Relaxed structures: LaPt2Ni

In LaPt2Ni, one La atom in 9 (20-fold site) was replaced by Y or Zr. All runs used one cell of 36 atoms, in which the atoms and the lattice relaxed.

LaPt2Ni (C2/m), spin-polarized, relaxed in PBEsol:
{"group": "C2/m", "cell": {"a": 9.337, "b": 5.392, "c": 8.918, "beta": 110.42}, "sites": [["La", "2a", 0, 0, 0], ["La", "4i", 0.1407, 0, 0.4218], ["Ni", "2d", 0, 0.5, 0.5], ["Ni", "4i", 0.1669, 0.5, 0.0016], ["Pt", "4i", 0.0816, 0.5, 0.2449], ["Pt", "8j", 0.1684, 0.2501, 0.7554]]}

LaPt2Ni (C2/m), spin-polarized, relaxed in r2SCAN (doubtful):
{"group": "C2/m", "cell": {"a": 9.438, "b": 5.45, "c": 8.969, "beta": 110.54}, "sites": [["La", "2a", 0, 0, 0], ["La", "4i", 0.1404, 0, 0.421], ["Ni", "2d", 0, 0.5, 0.5], ["Ni", "4i", 0.1669, 0.5, 0.0014], ["Pt", "4i", 0.081, 0.5, 0.2433], ["Pt", "8j", 0.169, 0.2501, 0.7571]]}

Y substituting for La (20-fold site) in LaPt2Ni (C2/m), 1 in 9, spin-polarized, relaxed in PBEsol:
{"group": "C2/m", "cell": {"a": 9.317, "b": 16.14, "c": 8.916, "beta": 110.39}, "sites": [["La", "4g", 0, 0.3335, 0], ["La", "4i", 0.1417, 0, 0.4232], ["La", "8j", 0.14, 0.3331, 0.4208], ["Ni", "2d", 0, 0.5, 0.5], ["Ni", "4h", 0, 0.1671, 0.5], ["Ni", "4i", 0.1754, 0.5, 0.0014], ["Ni", "8j", 0.1625, 0.1629, 0.0015], ["Pt", "4i", 0.0801, 0.5, 0.2405], ["Pt", "8j", 0.0819, 0.1658, 0.2455], ["Pt", "8j", 0.1672, 0.0831, 0.7552], ["Pt", "8j", 0.1693, 0.417, 0.7549], ["Pt", "8j", 0.1698, 0.25, 0.7591], ["Y", "2a", 0, 0, 0]]}

Y substituting for La (20-fold site) in LaPt2Ni (C2/m), 1 in 9, spin-polarized, relaxed in r2SCAN (doubtful):
{"group": "C2/m", "cell": {"a": 9.416, "b": 16.31, "c": 8.965, "beta": 110.5}, "sites": [["La", "4g", 0, 0.3335, 0], ["La", "4i", 0.1412, 0, 0.422], ["La", "8j", 0.1398, 0.3331, 0.42], ["Ni", "2d", 0, 0.5, 0.5], ["Ni", "4h", 0, 0.1669, 0.5], ["Ni", "4i", 0.1743, 0.5, 0.0013], ["Ni", "8j", 0.1631, 0.1635, 0.0014], ["Pt", "4i", 0.0797, 0.5, 0.2393], ["Pt", "8j", 0.0812, 0.1658, 0.2437], ["Pt", "8j", 0.1677, 0.0831, 0.7571], ["Pt", "8j", 0.17, 0.417, 0.7567], ["Pt", "8j", 0.1703, 0.25, 0.7604], ["Y", "2a", 0, 0, 0]]}

Zr substituting for La (20-fold site) in LaPt2Ni (C2/m), 1 in 9, spin-polarized, relaxed in PBEsol:
{"group": "C2/m", "cell": {"a": 9.275, "b": 16.066, "c": 8.948, "beta": 110.34}, "sites": [["La", "4g", 0, 0.3342, 0], ["La", "4i", 0.1432, 0, 0.4248], ["La", "8j", 0.1392, 0.3328, 0.4192], ["Ni", "2d", 0, 0.5, 0.5], ["Ni", "4h", 0, 0.1694, 0.5], ["Ni", "4i", 0.1966, 0.5, 0.002], ["Ni", "8j", 0.1522, 0.1536, 0.0016], ["Pt", "4i", 0.0762, 0.5, 0.2293], ["Pt", "8j", 0.0838, 0.1655, 0.2504], ["Pt", "8j", 0.1652, 0.0832, 0.7506], ["Pt", "8j", 0.1678, 0.417, 0.7509], ["Pt", "8j", 0.1727, 0.2499, 0.7689], ["Zr", "2a", 0, 0, 0]]}

Zr substituting for La (20-fold site) in LaPt2Ni (C2/m), 1 in 9, spin-polarized, relaxed in r2SCAN (doubtful):
{"group": "C2/m", "cell": {"a": 9.371, "b": 16.237, "c": 8.994, "beta": 110.4}, "sites": [["La", "4g", 0, 0.334, 0], ["La", "4i", 0.1417, 0, 0.4215], ["La", "8j", 0.1391, 0.3329, 0.4187], ["Ni", "2d", 0, 0.5, 0.5], ["Ni", "4h", 0, 0.1682, 0.5], ["Ni", "4i", 0.1931, 0.5, 0.0019], ["Ni", "8j", 0.1526, 0.1543, 0.0013], ["Pt", "4i", 0.0772, 0.5, 0.2319], ["Pt", "8j", 0.0831, 0.1658, 0.2484], ["Pt", "8j", 0.1661, 0.0832, 0.7529], ["Pt", "8j", 0.1687, 0.417, 0.7532], ["Pt", "8j", 0.1724, 0.25, 0.7677], ["Zr", "2a", 0, 0, 0]]}
